Monoclinic KCu2NiF7 from first principles

The starting structure is that of NaCu3F7 (C2/c), with the Cu on one of its sites replaced by Ni, and Na replaced by K.

VASP relaxed the atoms and the lattice in PBE+U, with PBE PAW potentials (F, K_sv, Ni_pv, Cu), a 520 eV cutoff, Gaussian smearing of 0.05 eV, U = 6.2 eV on Ni d and 4×4×4 k-points along the computed cell's own vectors. r2SCAN was run once at that geometry, with no U, from the same starting spins. The spins are collinear and spin–orbit coupling is left out, so no moment has an orbital part. An atom's moment is the part within a sphere round it, so the atoms' moments needn't add up to the cell's. In a test, such moments on V to Ni lay typically 0.2 to 0.4 μB from measured ordered moments. In a test, a search of spin orders like the one below ended with antiparallel spins for three in four known antiferromagnets, and with parallel ones for seven in eight ferromagnets.

Computing times, on virtual CPUs of a shared server
Method | k-points | Work | Runs | Total CPU time
PBE+U (VASP) | 4×4×4 | 1 cell of 22 atoms, relaxed | 10 | 31 h
r2SCAN (VASP) | 4×4×4 | 1 cell of 22 atoms, fixed geometry | 1 | 5 h
A total includes any relaxation, mostly from another method's geometry, and further runs for band edges, spin states, other properties or references, whose cells and meshes can differ.

A machine-learned potential finds that the relaxed structure, once disturbed, distorts and gains about 68 meV per atom or more. The PBE+U formation energy is against the pure elements, each relaxed by the same method but with no U on Ni. It includes the fitted corrections of Wang et al. (2021) that the Materials Project uses: −0.462 eV for each F and −2.541 eV for each Ni. In a test on known compounds, such values lay typically 0.05 eV per atom from measured enthalpies, and over 0.18 in one case of ten. It doesn't show whether the crystal is stable against other compounds.

Net spin moment of the 22-atom cell: PBE+U gives 0.00 μB, r2SCAN gives 0.02 μB
Formation energy: PBE+U gives −2.143 eV/atom
Volume: PBE+U gives 13.51 Å³ per atom

In PBE+U the state given has antiparallel spins that cancel, and a gap at the computed k-points. Its spins started with sizes of 3 μB on Ni and 1 μB on some of the Cu. The crystal was first relaxed from a start with parallel spins, and two other patterns of signs were then tried at that geometry. The lower lay 53 meV per atom of Cu or Ni below the first state, so it was relaxed in its turn and is the one given. The first had parallel spins, with a net moment of 5.99 μB for this cell. An order that wasn't tried may lie lower. The relaxation kept the symmetry of the atoms and their starting spins. Any distortions of under 0.02 Å were then averaged out.

The crystal is monoclinic (C2/c). Its 22-atom cell in extended XYZ format, in Å:
22
Lattice="6.4061 -3.8481 0.1101 6.4061 3.8481 0.1101 -3.6387 0 5.9655" pbc="T T T"
F 5.496 -3.037 1.602
F 3.677 3.037 4.584
F 3.867 -0.217 0.569
F 7.126 -0.217 2.634
F 5.306 0.217 5.616
F 2.048 0.217 3.552
F 7.886 2.26 1.234
F 3.107 2.26 1.969
F 1.466 2.437 5.898
F 5.888 2.437 3.271
F 7.708 -2.437 0.288
F 3.285 -2.437 2.915
F 6.067 -2.26 4.216
F 1.287 -2.26 4.952
K 6.406 0 0.11
K 4.587 0 3.093
Ni 1.384 1.924 3.038
Ni 3.203 -1.924 0.055
Cu 1.384 -1.924 3.038
Cu 3.203 1.924 0.055
Cu -1.819 0 2.983
Cu 0 0 0

Spin moments in μB, in the same order of atoms:
PBE+U: 0.00 0.00 −0.02 0.02 −0.02 0.02 −0.08 0.08 −0.01 0.01 −0.01 0.01 0.08 −0.08 0.00 0.00 1.84 −1.84 −0.64 0.64 0.61 −0.61
r2SCAN: 0.00 0.00 −0.06 0.06 −0.06 0.06 −0.09 0.09 −0.01 0.01 −0.01 0.01 0.09 −0.09 0.00 0.00 1.77 −1.78 −0.74 0.74 0.74 −0.74